Relaxed structures: La2O3

Hydrostatic pressure was applied to La2O3. The atoms and the lattice relaxed at each pressure.

La2O3 (P-3m1), relaxed in vdW-DF-cx (SIESTA):
{"group": "P-3m1", "cell": {"a": 3.934, "c": 6.034}, "sites": [["La", "2d", "1/3", "2/3", 0.2439], ["O", "1a", 0, 0, 0], ["O", "2d", "1/3", "2/3", 0.647]]}

La2O3 (P-3m1), at 2 GPa, relaxed in PBEsol (Quantum ESPRESSO):
{"group": "P-3m1", "cell": {"a": 3.899, "c": 5.981}, "sites": [["La", "2d", "1/3", "2/3", 0.244], ["O", "1a", 0, 0, 0], ["O", "2d", "1/3", "2/3", 0.6469]]}

La2O3 (P-3m1), at 2 GPa, relaxed in LDA (VASP):
{"group": "P-3m1", "cell": {"a": 3.875, "c": 5.886}, "sites": [["La", "2d", "1/3", "2/3", 0.2425], ["O", "1a", 0, 0, 0], ["O", "2d", "1/3", "2/3", 0.6476]]}

La2O3 (P-3m1), at 2 GPa, relaxed in r2SCAN (VASP):
{"group": "P-3m1", "cell": {"a": 3.92, "c": 6.056}, "sites": [["La", "2d", "1/3", "2/3", 0.2449], ["O", "1a", 0, 0, 0], ["O", "2d", "1/3", "2/3", 0.6469]]}

La2O3 (P-3m1), at 2 GPa, relaxed in vdW-DF-cx (SIESTA):
{"group": "P-3m1", "cell": {"a": 3.922, "c": 5.976}, "sites": [["La", "2d", "1/3", "2/3", 0.2427], ["O", "1a", 0, 0, 0], ["O", "2d", "1/3", "2/3", 0.6478]]}

La2O3 (P-3m1), at 4 GPa, relaxed in PBEsol (Quantum ESPRESSO):
{"group": "P-3m1", "cell": {"a": 3.889, "c": 5.918}, "sites": [["La", "2d", "1/3", "2/3", 0.2427], ["O", "1a", 0, 0, 0], ["O", "2d", "1/3", "2/3", 0.6479]]}

La2O3 (P-3m1), at 4 GPa, relaxed in LDA (VASP):
{"group": "P-3m1", "cell": {"a": 3.867, "c": 5.824}, "sites": [["La", "2d", "1/3", "2/3", 0.2412], ["O", "1a", 0, 0, 0], ["O", "2d", "1/3", "2/3", 0.6486]]}

La2O3 (P-3m1), at 4 GPa, relaxed in r2SCAN (VASP):
{"group": "P-3m1", "cell": {"a": 3.909, "c": 5.992}, "sites": [["La", "2d", "1/3", "2/3", 0.2436], ["O", "1a", 0, 0, 0], ["O", "2d", "1/3", "2/3", 0.6477]]}

La2O3 (P-3m1), at 4 GPa, relaxed in vdW-DF-cx (SIESTA):
{"group": "P-3m1", "cell": {"a": 3.911, "c": 5.912}, "sites": [["La", "2d", "1/3", "2/3", 0.2414], ["O", "1a", 0, 0, 0], ["O", "2d", "1/3", "2/3", 0.6488]]}

La2O3 (P-3m1), at 6 GPa, relaxed in PBEsol (Quantum ESPRESSO):
{"group": "P-3m1", "cell": {"a": 3.88, "c": 5.855}, "sites": [["La", "2d", "1/3", "2/3", 0.2414], ["O", "1a", 0, 0, 0], ["O", "2d", "1/3", "2/3", 0.6488]]}

La2O3 (P-3m1), at 6 GPa, relaxed in LDA (VASP):
{"group": "P-3m1", "cell": {"a": 3.86, "c": 5.763}, "sites": [["La", "2d", "1/3", "2/3", 0.2398], ["O", "1a", 0, 0, 0], ["O", "2d", "1/3", "2/3", 0.6497]]}

La2O3 (P-3m1), at 6 GPa, relaxed in r2SCAN (VASP):
{"group": "P-3m1", "cell": {"a": 3.9, "c": 5.931}, "sites": [["La", "2d", "1/3", "2/3", 0.2424], ["O", "1a", 0, 0, 0], ["O", "2d", "1/3", "2/3", 0.6486]]}

La2O3 (P-3m1), at 6 GPa, relaxed in vdW-DF-cx (SIESTA):
{"group": "P-3m1", "cell": {"a": 3.904, "c": 5.841}, "sites": [["La", "2d", "1/3", "2/3", 0.2401], ["O", "1a", 0, 0, 0], ["O", "2d", "1/3", "2/3", 0.65]]}

La2O3 (P-3m1), at 8 GPa, relaxed in PBEsol (Quantum ESPRESSO):
{"group": "P-3m1", "cell": {"a": 3.873, "c": 5.795}, "sites": [["La", "2d", "1/3", "2/3", 0.2401], ["O", "1a", 0, 0, 0], ["O", "2d", "1/3", "2/3", 0.6498]]}

La2O3 (P-3m1), at 8 GPa, relaxed in LDA (VASP):
{"group": "P-3m1", "cell": {"a": 3.854, "c": 5.704}, "sites": [["La", "2d", "1/3", "2/3", 0.2385], ["O", "1a", 0, 0, 0], ["O", "2d", "1/3", "2/3", 0.6509]]}

La2O3 (P-3m1), at 8 GPa, relaxed in r2SCAN (VASP):
{"group": "P-3m1", "cell": {"a": 3.892, "c": 5.868}, "sites": [["La", "2d", "1/3", "2/3", 0.2411], ["O", "1a", 0, 0, 0], ["O", "2d", "1/3", "2/3", 0.6495]]}

La2O3 (P-3m1), at 8 GPa, relaxed in vdW-DF-cx (SIESTA):
{"group": "P-3m1", "cell": {"a": 3.897, "c": 5.787}, "sites": [["La", "2d", "1/3", "2/3", 0.239], ["O", "1a", 0, 0, 0], ["O", "2d", "1/3", "2/3", 0.6511]]}
